Relaxed structures: BaSr3Mg2As4

A uniaxial stress strained BaSr3Mg2As4 along [001]. Positive strain is tensile. Indices refer to the conventional cell of the ordered crystal (Cm). The atoms and the rest of the lattice relaxed, so that the only stress is the imposed one.

BaSr3Mg2As4 (Cm), -0.75% uniaxial strain along [001], relaxed in r2SCAN:
{"group": "Cm", "cell": {"a": 16.763, "b": 4.474, "c": 7.951, "beta": 90.68}, "sites": [["As", "2a", 0.0611, 0.5, 0.7072], ["As", "2a", 0.1729, 0, 0.2775], ["As", "2a", 0.3259, 0.5, 0.7811], ["As", "2a", 0.4424, 0, 0.1918], ["Ba", "2a", 0.4571, 0.5, 0.4998], ["Mg", "2a", 0.0964, 0.5, 0.3543], ["Mg", "2a", 0.4052, 0, 0.8581], ["Sr", "2a", 0.0405, 0, 0.0027], ["Sr", "2a", 0.2029, 0, 0.6655], ["Sr", "2a", 0.2955, 0.5, 0.1593]]}

BaSr3Mg2As4 (Cm), -0.75% uniaxial strain along [001], relaxed in PBEsol:
{"group": "Cm", "cell": {"a": 16.581, "b": 4.438, "c": 7.859, "beta": 90.64}, "sites": [["As", "2a", 0.0616, 0.5, 0.7086], ["As", "2a", 0.1742, 0, 0.276], ["As", "2a", 0.3246, 0.5, 0.7789], ["As", "2a", 0.4416, 0, 0.194], ["Ba", "2a", 0.4575, 0.5, 0.5005], ["Mg", "2a", 0.0964, 0.5, 0.3547], ["Mg", "2a", 0.4053, 0, 0.8568], ["Sr", "2a", 0.0404, 0, 0.0037], ["Sr", "2a", 0.2031, 0, 0.6649], ["Sr", "2a", 0.2955, 0.5, 0.1591]]}

BaSr3Mg2As4 (Cm), +0.75% uniaxial strain along [001], relaxed in r2SCAN:
{"group": "Cm", "cell": {"a": 16.661, "b": 4.461, "c": 8.071, "beta": 90.78}, "sites": [["As", "2a", 0.0604, 0.5, 0.7064], ["As", "2a", 0.1736, 0, 0.2802], ["As", "2a", 0.3255, 0.5, 0.7836], ["As", "2a", 0.4431, 0, 0.1907], ["Ba", "2a", 0.4553, 0.5, 0.5006], ["Mg", "2a", 0.0961, 0.5, 0.3538], ["Mg", "2a", 0.4057, 0, 0.8586], ["Sr", "2a", 0.042, 0, 0.0036], ["Sr", "2a", 0.2025, 0, 0.6632], ["Sr", "2a", 0.2959, 0.5, 0.1565]]}

BaSr3Mg2As4 (Cm), +0.75% uniaxial strain along [001], relaxed in PBEsol:
{"group": "Cm", "cell": {"a": 16.481, "b": 4.424, "c": 7.978, "beta": 90.73}, "sites": [["As", "2a", 0.0609, 0.5, 0.7073], ["As", "2a", 0.1749, 0, 0.2788], ["As", "2a", 0.3242, 0.5, 0.7815], ["As", "2a", 0.4422, 0, 0.1928], ["Ba", "2a", 0.4555, 0.5, 0.5012], ["Mg", "2a", 0.096, 0.5, 0.3548], ["Mg", "2a", 0.4057, 0, 0.8576], ["Sr", "2a", 0.042, 0, 0.0045], ["Sr", "2a", 0.2027, 0, 0.6625], ["Sr", "2a", 0.2958, 0.5, 0.1562]]}

BaSr3Mg2As4 (Cm), +1.5% uniaxial strain along [001], relaxed in r2SCAN:
{"group": "Cm", "cell": {"a": 16.61, "b": 4.455, "c": 8.131, "beta": 90.84}, "sites": [["As", "2a", 0.06, 0.5, 0.706], ["As", "2a", 0.1741, 0, 0.2815], ["As", "2a", 0.3253, 0.5, 0.7848], ["As", "2a", 0.4434, 0, 0.1901], ["Ba", "2a", 0.4544, 0.5, 0.5011], ["Mg", "2a", 0.0959, 0.5, 0.3533], ["Mg", "2a", 0.4059, 0, 0.8588], ["Sr", "2a", 0.0426, 0, 0.0042], ["Sr", "2a", 0.2022, 0, 0.6623], ["Sr", "2a", 0.2961, 0.5, 0.1551]]}

BaSr3Mg2As4 (Cm), +1.5% uniaxial strain along [001], relaxed in PBEsol:
{"group": "Cm", "cell": {"a": 16.432, "b": 4.417, "c": 8.037, "beta": 90.77}, "sites": [["As", "2a", 0.0605, 0.5, 0.7068], ["As", "2a", 0.1753, 0, 0.2802], ["As", "2a", 0.3239, 0.5, 0.7828], ["As", "2a", 0.4426, 0, 0.1921], ["Ba", "2a", 0.4546, 0.5, 0.5015], ["Mg", "2a", 0.0959, 0.5, 0.3547], ["Mg", "2a", 0.4059, 0, 0.8579], ["Sr", "2a", 0.0428, 0, 0.005], ["Sr", "2a", 0.2025, 0, 0.6614], ["Sr", "2a", 0.296, 0.5, 0.1549]]}

BaSr3Mg2As4 (Cm), +1.5% uniaxial strain along [001], other dimensions held, relaxed in r2SCAN:
{"group": "Cm", "cell": {"a": 16.712, "b": 4.467, "c": 8.131, "beta": 90.74}, "sites": [["As", "2a", 0.0601, 0.5, 0.7061], ["As", "2a", 0.1736, 0, 0.2808], ["As", "2a", 0.3256, 0.5, 0.7843], ["As", "2a", 0.4433, 0, 0.1904], ["Ba", "2a", 0.4551, 0.5, 0.5013], ["Mg", "2a", 0.096, 0.5, 0.3532], ["Mg", "2a", 0.4057, 0, 0.8589], ["Sr", "2a", 0.0422, 0, 0.0043], ["Sr", "2a", 0.2023, 0, 0.6624], ["Sr", "2a", 0.2961, 0.5, 0.1556]]}

BaSr3Mg2As4 (Cm), +1.5% uniaxial strain along [001], other dimensions held, relaxed in PBEsol:
{"group": "Cm", "cell": {"a": 16.531, "b": 4.431, "c": 8.037, "beta": 90.69}, "sites": [["As", "2a", 0.0606, 0.5, 0.7069], ["As", "2a", 0.1748, 0, 0.2794], ["As", "2a", 0.3243, 0.5, 0.7823], ["As", "2a", 0.4425, 0, 0.1924], ["Ba", "2a", 0.4553, 0.5, 0.5018], ["Mg", "2a", 0.0959, 0.5, 0.3544], ["Mg", "2a", 0.4058, 0, 0.8579], ["Sr", "2a", 0.0422, 0, 0.0051], ["Sr", "2a", 0.2026, 0, 0.6616], ["Sr", "2a", 0.2959, 0.5, 0.1553]]}
